Relaxed structures: W3MoSe3Te5

A uniaxial stress strained W3MoSe3Te5 along [010]. Positive strain is tensile. Indices refer to the conventional cell of the ordered crystal (Pm). The atoms and the rest of the lattice relaxed, so that the only stress is the imposed one.

W3MoSe3Te5 (Pm), relaxed in PBE+D3(BJ) (GPAW):
{"group": "Pm", "cell": {"a": 6.163, "b": 3.382, "c": 13.242, "beta": 94.11}, "sites": [["Mo", "1b", 0.0318, 0.5, 0.5101], ["Se", "1b", 0.1989, 0.5, 0.9144], ["Se", "1b", 0.2684, 0.5, 0.3604], ["Se", "1b", 0.8896, 0.5, 0.1503], ["Te", "1a", 0.1593, 0, 0.662], ["Te", "1a", 0.3815, 0, 0.1295], ["Te", "1a", 0.6844, 0, 0.8516], ["Te", "1a", 0.7637, 0, 0.3866], ["Te", "1b", 0.6572, 0.5, 0.6116], ["W", "1a", 0.3869, 0, 0.4935], ["W", "1a", 0.9748, 0, 0.0174], ["W", "1b", 0.6035, 0.5, 0.0031]]}

W3MoSe3Te5 (Pm), relaxed in LDA (VASP):
{"group": "Pm", "cell": {"a": 6.125, "b": 3.353, "c": 13.469, "beta": 93.85}, "sites": [["Mo", "1b", 0.0333, 0.5, 0.5088], ["Se", "1b", 0.1994, 0.5, 0.9182], ["Se", "1b", 0.2705, 0.5, 0.3628], ["Se", "1b", 0.8874, 0.5, 0.1478], ["Te", "1a", 0.1585, 0, 0.6571], ["Te", "1a", 0.3786, 0, 0.1276], ["Te", "1a", 0.6846, 0, 0.8559], ["Te", "1a", 0.7656, 0, 0.3881], ["Te", "1b", 0.6579, 0.5, 0.6092], ["W", "1a", 0.3879, 0, 0.4927], ["W", "1a", 0.9731, 0, 0.0182], ["W", "1b", 0.6032, 0.5, 0.0042]]}

W3MoSe3Te5 (Pm), -0.8% uniaxial strain along [010], relaxed in r2SCAN+D3(BJ) (VASP):
{"group": "Pm", "cell": {"a": 6.188, "b": 3.377, "c": 13.886, "beta": 93.9}, "sites": [["Mo", "1b", 0.03, 0.5, 0.5087], ["Se", "1b", 0.2012, 0.5, 0.9195], ["Se", "1b", 0.2688, 0.5, 0.367], ["Se", "1b", 0.8927, 0.5, 0.1437], ["Te", "1a", 0.1543, 0, 0.653], ["Te", "1a", 0.3825, 0, 0.1255], ["Te", "1a", 0.6856, 0, 0.8601], ["Te", "1a", 0.7618, 0, 0.39], ["Te", "1b", 0.6545, 0.5, 0.6076], ["W", "1a", 0.3849, 0, 0.4935], ["W", "1a", 0.9764, 0, 0.0173], ["W", "1b", 0.6073, 0.5, 0.0046]]}

W3MoSe3Te5 (Pm), -0.8% uniaxial strain along [010], relaxed in PBE+D3(BJ) (GPAW):
{"group": "Pm", "cell": {"a": 6.171, "b": 3.355, "c": 13.314, "beta": 94.11}, "sites": [["Mo", "1b", 0.0302, 0.5, 0.5096], ["Se", "1b", 0.2009, 0.5, 0.9147], ["Se", "1b", 0.2667, 0.5, 0.3606], ["Se", "1b", 0.8904, 0.5, 0.1502], ["Te", "1a", 0.1587, 0, 0.6612], ["Te", "1a", 0.3817, 0, 0.1296], ["Te", "1a", 0.6859, 0, 0.8524], ["Te", "1a", 0.7613, 0, 0.3863], ["Te", "1b", 0.6573, 0.5, 0.6115], ["W", "1a", 0.386, 0, 0.4934], ["W", "1a", 0.9762, 0, 0.0175], ["W", "1b", 0.6047, 0.5, 0.0036]]}

W3MoSe3Te5 (Pm), -0.8% uniaxial strain along [010], relaxed in LDA (VASP):
{"group": "Pm", "cell": {"a": 6.134, "b": 3.328, "c": 13.54, "beta": 93.85}, "sites": [["Mo", "1b", 0.0318, 0.5, 0.5083], ["Se", "1b", 0.2014, 0.5, 0.9185], ["Se", "1b", 0.269, 0.5, 0.3631], ["Se", "1b", 0.8882, 0.5, 0.1476], ["Te", "1a", 0.1576, 0, 0.6563], ["Te", "1a", 0.3788, 0, 0.1277], ["Te", "1a", 0.686, 0, 0.8567], ["Te", "1a", 0.7635, 0, 0.3878], ["Te", "1b", 0.658, 0.5, 0.6091], ["W", "1a", 0.387, 0, 0.4927], ["W", "1a", 0.9745, 0, 0.0181], ["W", "1b", 0.6043, 0.5, 0.0047]]}

W3MoSe3Te5 (Pm), +0.8% uniaxial strain along [010], relaxed in r2SCAN+D3(BJ) (VASP):
{"group": "Pm", "cell": {"a": 6.167, "b": 3.432, "c": 13.78, "beta": 93.78}, "sites": [["Mo", "1b", 0.0328, 0.5, 0.5092], ["Se", "1b", 0.1979, 0.5, 0.9194], ["Se", "1b", 0.2727, 0.5, 0.3667], ["Se", "1b", 0.8905, 0.5, 0.144], ["Te", "1a", 0.1553, 0, 0.6537], ["Te", "1a", 0.3811, 0, 0.1254], ["Te", "1a", 0.6833, 0, 0.8595], ["Te", "1a", 0.767, 0, 0.3903], ["Te", "1b", 0.6538, 0.5, 0.6076], ["W", "1a", 0.387, 0, 0.4932], ["W", "1a", 0.9738, 0, 0.0176], ["W", "1b", 0.6048, 0.5, 0.0041]]}

W3MoSe3Te5 (Pm), +0.8% uniaxial strain along [010], relaxed in PBE+D3(BJ) (GPAW):
{"group": "Pm", "cell": {"a": 6.156, "b": 3.409, "c": 13.161, "beta": 94.06}, "sites": [["Mo", "1b", 0.0326, 0.5, 0.5106], ["Se", "1b", 0.1981, 0.5, 0.9141], ["Se", "1b", 0.2696, 0.5, 0.3602], ["Se", "1b", 0.8893, 0.5, 0.1505], ["Te", "1a", 0.159, 0, 0.663], ["Te", "1a", 0.3816, 0, 0.1293], ["Te", "1a", 0.6837, 0, 0.8507], ["Te", "1a", 0.7656, 0, 0.3871], ["Te", "1b", 0.656, 0.5, 0.6117], ["W", "1a", 0.3871, 0, 0.4937], ["W", "1a", 0.9742, 0, 0.0172], ["W", "1b", 0.6031, 0.5, 0.0025]]}

W3MoSe3Te5 (Pm), +0.8% uniaxial strain along [010], relaxed in LDA (VASP):
{"group": "Pm", "cell": {"a": 6.116, "b": 3.382, "c": 13.373, "beta": 93.81}, "sites": [["Mo", "1b", 0.0342, 0.5, 0.5093], ["Se", "1b", 0.1982, 0.5, 0.9179], ["Se", "1b", 0.2717, 0.5, 0.3624], ["Se", "1b", 0.8869, 0.5, 0.1481], ["Te", "1a", 0.1586, 0, 0.6582], ["Te", "1a", 0.3788, 0, 0.1276], ["Te", "1a", 0.684, 0, 0.8549], ["Te", "1a", 0.7677, 0, 0.3883], ["Te", "1b", 0.6567, 0.5, 0.6094], ["W", "1a", 0.3882, 0, 0.4927], ["W", "1a", 0.9723, 0, 0.0181], ["W", "1b", 0.6026, 0.5, 0.0036]]}

W3MoSe3Te5 (Pm), +1.6% uniaxial strain along [010], relaxed in r2SCAN+D3(BJ) (VASP):
{"group": "Pm", "cell": {"a": 6.158, "b": 3.459, "c": 13.725, "beta": 93.58}, "sites": [["Mo", "1b", 0.032, 0.5, 0.5097], ["Se", "1b", 0.1989, 0.5, 0.9193], ["Se", "1b", 0.2734, 0.5, 0.3666], ["Se", "1b", 0.8908, 0.5, 0.144], ["Te", "1a", 0.153, 0, 0.6542], ["Te", "1a", 0.3819, 0, 0.1252], ["Te", "1a", 0.6849, 0, 0.859], ["Te", "1a", 0.7681, 0, 0.3906], ["Te", "1b", 0.6508, 0.5, 0.6076], ["W", "1a", 0.386, 0, 0.4931], ["W", "1a", 0.9745, 0, 0.0176], ["W", "1b", 0.6057, 0.5, 0.0037]]}

W3MoSe3Te5 (Pm), +1.6% uniaxial strain along [010], relaxed in PBE+D3(BJ) (GPAW):
{"group": "Pm", "cell": {"a": 6.151, "b": 3.436, "c": 13.086, "beta": 94.08}, "sites": [["Mo", "1b", 0.0335, 0.5, 0.511], ["Se", "1b", 0.197, 0.5, 0.9138], ["Se", "1b", 0.271, 0.5, 0.3601], ["Se", "1b", 0.8892, 0.5, 0.1506], ["Te", "1a", 0.1589, 0, 0.6638], ["Te", "1a", 0.3818, 0, 0.1293], ["Te", "1a", 0.6824, 0, 0.8499], ["Te", "1a", 0.767, 0, 0.3873], ["Te", "1b", 0.6558, 0.5, 0.6118], ["W", "1a", 0.3874, 0, 0.4939], ["W", "1a", 0.9735, 0, 0.0171], ["W", "1b", 0.6025, 0.5, 0.0021]]}

W3MoSe3Te5 (Pm), +1.6% uniaxial strain along [010], relaxed in LDA (VASP):
{"group": "Pm", "cell": {"a": 6.111, "b": 3.409, "c": 13.273, "beta": 93.83}, "sites": [["Mo", "1b", 0.0354, 0.5, 0.5099], ["Se", "1b", 0.1967, 0.5, 0.9175], ["Se", "1b", 0.2729, 0.5, 0.362], ["Se", "1b", 0.8865, 0.5, 0.1484], ["Te", "1a", 0.159, 0, 0.6594], ["Te", "1a", 0.379, 0, 0.1276], ["Te", "1a", 0.6827, 0, 0.8537], ["Te", "1a", 0.7696, 0, 0.3886], ["Te", "1b", 0.6562, 0.5, 0.6096], ["W", "1a", 0.3886, 0, 0.4928], ["W", "1a", 0.9714, 0, 0.018], ["W", "1b", 0.6019, 0.5, 0.0031]]}

W3MoSe3Te5 (Pm), +1.6% uniaxial strain along [010], other dimensions held, relaxed in r2SCAN+D3(BJ) (VASP):
{"group": "Pm", "cell": {"a": 6.178, "b": 3.459, "c": 13.836, "beta": 93.98}, "sites": [["Mo", "1b", 0.0346, 0.5, 0.5094], ["Se", "1b", 0.1951, 0.5, 0.9201], ["Se", "1b", 0.2739, 0.5, 0.3677], ["Se", "1b", 0.8904, 0.5, 0.143], ["Te", "1a", 0.1572, 0, 0.6528], ["Te", "1a", 0.381, 0, 0.1244], ["Te", "1a", 0.6804, 0, 0.8602], ["Te", "1a", 0.7684, 0, 0.3914], ["Te", "1b", 0.6552, 0.5, 0.6069], ["W", "1a", 0.3883, 0, 0.4933], ["W", "1a", 0.9721, 0, 0.0175], ["W", "1b", 0.6035, 0.5, 0.0038]]}

W3MoSe3Te5 (Pm), +1.6% uniaxial strain along [010], other dimensions held, relaxed in PBE+D3(BJ) (GPAW):
{"group": "Pm", "cell": {"a": 6.163, "b": 3.436, "c": 13.242, "beta": 94.11}, "sites": [["Mo", "1b", 0.0338, 0.5, 0.5109], ["Se", "1b", 0.1966, 0.5, 0.9149], ["Se", "1b", 0.2709, 0.5, 0.3615], ["Se", "1b", 0.8891, 0.5, 0.1491], ["Te", "1a", 0.1594, 0, 0.6619], ["Te", "1a", 0.3815, 0, 0.1282], ["Te", "1a", 0.6823, 0, 0.8516], ["Te", "1a", 0.767, 0, 0.3882], ["Te", "1b", 0.6563, 0.5, 0.6111], ["W", "1a", 0.3878, 0, 0.4939], ["W", "1a", 0.9731, 0, 0.0171], ["W", "1b", 0.6024, 0.5, 0.0022]]}

W3MoSe3Te5 (Pm), +1.6% uniaxial strain along [010], other dimensions held, relaxed in LDA (VASP):
{"group": "Pm", "cell": {"a": 6.124, "b": 3.409, "c": 13.469, "beta": 93.98}, "sites": [["Mo", "1b", 0.0372, 0.5, 0.5094], ["Se", "1b", 0.1944, 0.5, 0.919], ["Se", "1b", 0.274, 0.5, 0.3638], ["Se", "1b", 0.8856, 0.5, 0.1468], ["Te", "1a", 0.1612, 0, 0.6566], ["Te", "1a", 0.3775, 0, 0.1264], ["Te", "1a", 0.6802, 0, 0.8562], ["Te", "1a", 0.7704, 0, 0.3896], ["Te", "1b", 0.6591, 0.5, 0.6084], ["W", "1a", 0.3905, 0, 0.4927], ["W", "1a", 0.9695, 0, 0.0181], ["W", "1b", 0.6003, 0.5, 0.0035]]}
